Relaxed structures: Cu2TlTe2

Biaxial strain was applied to Cu2TlTe2 in the (001) plane. Positive strain is tensile. Indices refer to the conventional cell of the ordered crystal (I4/mmm). The atoms and the rest of the lattice relaxed, so that the only stress is the imposed one.

Cu2TlTe2 (I4/mmm), relaxed in PBE (VASP):
{"group": "I4/mmm", "cell": {"a": 4.031, "c": 15.686}, "sites": [["Cu", "4d", 0, 0.5, 0.25], ["Te", "4e", 0, 0, 0.3587], ["Tl", "2a", 0, 0, 0]]}

Cu2TlTe2 (I4/mmm), relaxed in LAK (VASP):
{"group": "I4/mmm", "cell": {"a": 4.137, "c": 15.948}, "sites": [["Cu", "4d", 0, 0.5, 0.25], ["Te", "4e", 0, 0, 0.3545], ["Tl", "2a", 0, 0, 0]]}

Cu2TlTe2 (I4/mmm), -0.5% biaxial strain in the (001) plane, relaxed in PBE (VASP):
{"group": "I4/mmm", "cell": {"a": 4.011, "c": 15.759}, "sites": [["Cu", "4d", 0, 0.5, 0.25], ["Te", "4e", 0, 0, 0.3588], ["Tl", "2a", 0, 0, 0]]}

Cu2TlTe2 (I4/mmm), +0.5% biaxial strain in the (001) plane, relaxed in PBE (VASP):
{"group": "I4/mmm", "cell": {"a": 4.052, "c": 15.612}, "sites": [["Cu", "4d", 0, 0.5, 0.25], ["Te", "4e", 0, 0, 0.3586], ["Tl", "2a", 0, 0, 0]]}

Cu2TlTe2 (I4/mmm), +1% biaxial strain in the (001) plane, relaxed in PBE (VASP):
{"group": "I4/mmm", "cell": {"a": 4.072, "c": 15.541}, "sites": [["Cu", "4d", 0, 0.5, 0.25], ["Te", "4e", 0, 0, 0.3584], ["Tl", "2a", 0, 0, 0]]}

Cu2TlTe2 (I4/mmm), +1% biaxial strain in the (001) plane, relaxed in LAK (VASP):
{"group": "I4/mmm", "cell": {"a": 4.179, "c": 15.82}, "sites": [["Cu", "4d", 0, 0.5, 0.25], ["Te", "4e", 0, 0, 0.3542], ["Tl", "2a", 0, 0, 0]]}

Cu2TlTe2 (I4/mmm), +1% biaxial strain in the (001) plane, other dimensions held, relaxed in PBE (VASP):
{"group": "I4/mmm", "cell": {"a": 4.072, "c": 15.688}, "sites": [["Cu", "4d", 0, 0.5, 0.25], ["Te", "4e", 0, 0, 0.3577], ["Tl", "2a", 0, 0, 0]]}
